Relaxed structures: Ta3Nb5N8

Biaxial strain was applied to Ta3Nb5N8 in the (0001) plane. Positive strain is tensile. The atoms and the rest of the lattice relaxed, so that the only stress is the imposed one.

Ta3Nb5N8 (P3m1), -3% biaxial strain in the (0001) plane, relaxed in r2SCAN (VASP):
{"group": "P3m1", "cell": {"a": 2.86, "c": 23.317}, "sites": [["N", "1c", "2/3", "1/3", 0.1252], ["N", "1c", "2/3", "1/3", 0.25], ["N", "1c", "2/3", "1/3", 0.3747], ["N", "1c", "2/3", "1/3", 0.5004], ["N", "1c", "2/3", "1/3", 0.6248], ["N", "1c", "2/3", "1/3", 0.75], ["N", "1c", "2/3", "1/3", 0.875], ["N", "1c", "2/3", "1/3", 0.9999], ["Nb", "1a", 0, 0, 0.0623], ["Nb", "1a", 0, 0, 0.4376], ["Nb", "1a", 0, 0, 0.6877], ["Nb", "1a", 0, 0, 0.8126], ["Nb", "1a", 0, 0, 0.9374], ["Ta", "1a", 0, 0, 0.1873], ["Ta", "1a", 0, 0, 0.3125], ["Ta", "1a", 0, 0, 0.5626]]}

Ta3Nb5N8 (P3m1), -3% biaxial strain in the (0001) plane, relaxed in PBEsol (VASP):
{"group": "P3m1", "cell": {"a": 2.843, "c": 23.184}, "sites": [["N", "1c", "2/3", "1/3", 0.1249], ["N", "1c", "2/3", "1/3", 0.2499], ["N", "1c", "2/3", "1/3", 0.3749], ["N", "1c", "2/3", "1/3", 0.5004], ["N", "1c", "2/3", "1/3", 0.625], ["N", "1c", "2/3", "1/3", 0.7502], ["N", "1c", "2/3", "1/3", 0.875], ["N", "1c", "2/3", "1/3", 0.9998], ["Nb", "1a", 0, 0, 0.0621], ["Nb", "1a", 0, 0, 0.4377], ["Nb", "1a", 0, 0, 0.6878], ["Nb", "1a", 0, 0, 0.8126], ["Nb", "1a", 0, 0, 0.9373], ["Ta", "1a", 0, 0, 0.1872], ["Ta", "1a", 0, 0, 0.3126], ["Ta", "1a", 0, 0, 0.5628]]}

Ta3Nb5N8 (P3m1), -1.5% biaxial strain in the (0001) plane, relaxed in r2SCAN (VASP):
{"group": "P3m1", "cell": {"a": 2.904, "c": 23.18}, "sites": [["N", "1c", "2/3", "1/3", 0.1253], ["N", "1c", "2/3", "1/3", 0.25], ["N", "1c", "2/3", "1/3", 0.3747], ["N", "1c", "2/3", "1/3", 0.5004], ["N", "1c", "2/3", "1/3", 0.6247], ["N", "1c", "2/3", "1/3", 0.75], ["N", "1c", "2/3", "1/3", 0.875], ["N", "1c", "2/3", "1/3", 0.9999], ["Nb", "1a", 0, 0, 0.0623], ["Nb", "1a", 0, 0, 0.4376], ["Nb", "1a", 0, 0, 0.6877], ["Nb", "1a", 0, 0, 0.8126], ["Nb", "1a", 0, 0, 0.9374], ["Ta", "1a", 0, 0, 0.1873], ["Ta", "1a", 0, 0, 0.3125], ["Ta", "1a", 0, 0, 0.5627]]}

Ta3Nb5N8 (P3m1), -1.5% biaxial strain in the (0001) plane, relaxed in PBEsol (VASP):
{"group": "P3m1", "cell": {"a": 2.887, "c": 23.038}, "sites": [["N", "1c", "2/3", "1/3", 0.125], ["N", "1c", "2/3", "1/3", 0.2499], ["N", "1c", "2/3", "1/3", 0.3748], ["N", "1c", "2/3", "1/3", 0.5004], ["N", "1c", "2/3", "1/3", 0.625], ["N", "1c", "2/3", "1/3", 0.7502], ["N", "1c", "2/3", "1/3", 0.875], ["N", "1c", "2/3", "1/3", 0.9998], ["Nb", "1a", 0, 0, 0.0621], ["Nb", "1a", 0, 0, 0.4377], ["Nb", "1a", 0, 0, 0.6878], ["Nb", "1a", 0, 0, 0.8126], ["Nb", "1a", 0, 0, 0.9373], ["Ta", "1a", 0, 0, 0.1872], ["Ta", "1a", 0, 0, 0.3126], ["Ta", "1a", 0, 0, 0.5628]]}

Ta3Nb5N8 (P3m1), +1.5% biaxial strain in the (0001) plane, relaxed in r2SCAN (VASP):
{"group": "P3m1", "cell": {"a": 2.992, "c": 22.942}, "sites": [["N", "1c", "2/3", "1/3", 0.1254], ["N", "1c", "2/3", "1/3", 0.25], ["N", "1c", "2/3", "1/3", 0.3746], ["N", "1c", "2/3", "1/3", 0.5005], ["N", "1c", "2/3", "1/3", 0.6246], ["N", "1c", "2/3", "1/3", 0.75], ["N", "1c", "2/3", "1/3", 0.875], ["N", "1c", "2/3", "1/3", 0.9999], ["Nb", "1a", 0, 0, 0.0622], ["Nb", "1a", 0, 0, 0.4376], ["Nb", "1a", 0, 0, 0.6877], ["Nb", "1a", 0, 0, 0.8126], ["Nb", "1a", 0, 0, 0.9374], ["Ta", "1a", 0, 0, 0.1873], ["Ta", "1a", 0, 0, 0.3126], ["Ta", "1a", 0, 0, 0.5626]]}

Ta3Nb5N8 (P3m1), +1.5% biaxial strain in the (0001) plane, relaxed in PBEsol (VASP):
{"group": "P3m1", "cell": {"a": 2.975, "c": 22.785}, "sites": [["N", "1c", "2/3", "1/3", 0.1251], ["N", "1c", "2/3", "1/3", 0.2499], ["N", "1c", "2/3", "1/3", 0.3748], ["N", "1c", "2/3", "1/3", 0.5005], ["N", "1c", "2/3", "1/3", 0.6249], ["N", "1c", "2/3", "1/3", 0.7501], ["N", "1c", "2/3", "1/3", 0.875], ["N", "1c", "2/3", "1/3", 0.9998], ["Nb", "1a", 0, 0, 0.0621], ["Nb", "1a", 0, 0, 0.4377], ["Nb", "1a", 0, 0, 0.6879], ["Nb", "1a", 0, 0, 0.8126], ["Nb", "1a", 0, 0, 0.9373], ["Ta", "1a", 0, 0, 0.1871], ["Ta", "1a", 0, 0, 0.3126], ["Ta", "1a", 0, 0, 0.5628]]}

Ta3Nb5N8 (P3m1), +3% biaxial strain in the (0001) plane, relaxed in r2SCAN (VASP):
{"group": "P3m1", "cell": {"a": 3.036, "c": 22.839}, "sites": [["N", "1c", "2/3", "1/3", 0.1254], ["N", "1c", "2/3", "1/3", 0.25], ["N", "1c", "2/3", "1/3", 0.3745], ["N", "1c", "2/3", "1/3", 0.5005], ["N", "1c", "2/3", "1/3", 0.6246], ["N", "1c", "2/3", "1/3", 0.75], ["N", "1c", "2/3", "1/3", 0.875], ["N", "1c", "2/3", "1/3", 0], ["Nb", "1a", 0, 0, 0.0622], ["Nb", "1a", 0, 0, 0.4376], ["Nb", "1a", 0, 0, 0.6877], ["Nb", "1a", 0, 0, 0.8126], ["Nb", "1a", 0, 0, 0.9374], ["Ta", "1a", 0, 0, 0.1873], ["Ta", "1a", 0, 0, 0.3126], ["Ta", "1a", 0, 0, 0.5626]]}

Ta3Nb5N8 (P3m1), +3% biaxial strain in the (0001) plane, relaxed in PBEsol (VASP):
{"group": "P3m1", "cell": {"a": 3.019, "c": 22.677}, "sites": [["N", "1c", "2/3", "1/3", 0.1251], ["N", "1c", "2/3", "1/3", 0.2499], ["N", "1c", "2/3", "1/3", 0.3747], ["N", "1c", "2/3", "1/3", 0.5005], ["N", "1c", "2/3", "1/3", 0.6248], ["N", "1c", "2/3", "1/3", 0.7501], ["N", "1c", "2/3", "1/3", 0.875], ["N", "1c", "2/3", "1/3", 0.9998], ["Nb", "1a", 0, 0, 0.0621], ["Nb", "1a", 0, 0, 0.4377], ["Nb", "1a", 0, 0, 0.6879], ["Nb", "1a", 0, 0, 0.8126], ["Nb", "1a", 0, 0, 0.9373], ["Ta", "1a", 0, 0, 0.1871], ["Ta", "1a", 0, 0, 0.3126], ["Ta", "1a", 0, 0, 0.5628]]}

Ta3Nb5N8 (P3m1), +3% biaxial strain in the (0001) plane, other dimensions held, relaxed in r2SCAN (VASP):
{"group": "P3m1", "cell": {"a": 3.036, "c": 23.056}, "sites": [["N", "1c", "2/3", "1/3", 0.1255], ["N", "1c", "2/3", "1/3", 0.25], ["N", "1c", "2/3", "1/3", 0.3745], ["N", "1c", "2/3", "1/3", 0.5005], ["N", "1c", "2/3", "1/3", 0.6245], ["N", "1c", "2/3", "1/3", 0.75], ["N", "1c", "2/3", "1/3", 0.875], ["N", "1c", "2/3", "1/3", 0], ["Nb", "1a", 0, 0, 0.0623], ["Nb", "1a", 0, 0, 0.4376], ["Nb", "1a", 0, 0, 0.6877], ["Nb", "1a", 0, 0, 0.8126], ["Nb", "1a", 0, 0, 0.9374], ["Ta", "1a", 0, 0, 0.1873], ["Ta", "1a", 0, 0, 0.3126], ["Ta", "1a", 0, 0, 0.5626]]}

Ta3Nb5N8 (P3m1), +3% biaxial strain in the (0001) plane, other dimensions held, relaxed in PBEsol (VASP):
{"group": "P3m1", "cell": {"a": 3.019, "c": 22.905}, "sites": [["N", "1c", "2/3", "1/3", 0.1252], ["N", "1c", "2/3", "1/3", 0.2499], ["N", "1c", "2/3", "1/3", 0.3746], ["N", "1c", "2/3", "1/3", 0.5005], ["N", "1c", "2/3", "1/3", 0.6248], ["N", "1c", "2/3", "1/3", 0.7501], ["N", "1c", "2/3", "1/3", 0.875], ["N", "1c", "2/3", "1/3", 0.9998], ["Nb", "1a", 0, 0, 0.0621], ["Nb", "1a", 0, 0, 0.4376], ["Nb", "1a", 0, 0, 0.6878], ["Nb", "1a", 0, 0, 0.8126], ["Nb", "1a", 0, 0, 0.9373], ["Ta", "1a", 0, 0, 0.1872], ["Ta", "1a", 0, 0, 0.3126], ["Ta", "1a", 0, 0, 0.5627]]}
